Ag2ZnSnSe3S (Cm)

This crystal was derived from Ag2ZnSnS4 (I-42m) by replacing 75% of the S by Se in an ordered pattern.

We optimised the atoms and lattice with plane-wave PBE in VASP, keeping the symmetry. For comparison we relaxed it with the machine-learned potential PET-OMat-S.

Computing times, on virtual CPUs of a shared Intel Xeon (Granite Rapids) server
Method | k-points | One run
PBE (VASP) | 5×5×5 | not given
r2SCAN (our DFT code) | 5×5×5 | 5.2 min on 1 CPU
HSEsol (our DFT code) | 3×3×3 | 6.3 min on 1 CPU
PET-OMat-S | n/a | under 1 s on 1 CPU
One run is the wall time to compute the 8-atom cell from scratch, at fixed geometry with those k-points, plus any analysis of its bands, orbitals and charges, which differs between methods.

The formation energy's elemental references include the S8 molecule.

The crystal is monoclinic (Cm). Its primitive cell in extended XYZ format, in Å:
8
Lattice="-4.1296 0.0036 -4.0642 -4.1296 -0.0036 4.0642 0 6.2472 4.0587" pbc="T T T"
Se -6.262 4.778 4.066
Se -1.997 4.778 4.066
Se -4.13 1.552 -2.081
S -4.13 1.434 2.064
Zn -4.13 0.055 4.013
Ag -6.068 3.063 2.044
Ag -2.192 3.063 2.044
Sn -4.13 0.015 0.023

Zn has 1 S at 2.39 and 3 Se at 2.52 Å; Ag has 1 S at 2.53 and 3 Se at 2.66 to 2.67 Å; Sn has 1 S at 2.49 and 3 Se at 2.60 to 2.61 Å.

Property | Method and value
Formation energy (eV/atom) | PBE gives −0.353, PET-OMat-S gives −0.362
Volume per atom (Å³) | PBE gives 26.23, PET-OMat-S gives 26.23
Bulk modulus (GPa) | PET-OMat-S gives 48

It has no band gap in PBE.

At 0 K, PET-OMat-S finds no imaginary vibration in a supercell of 64 atoms.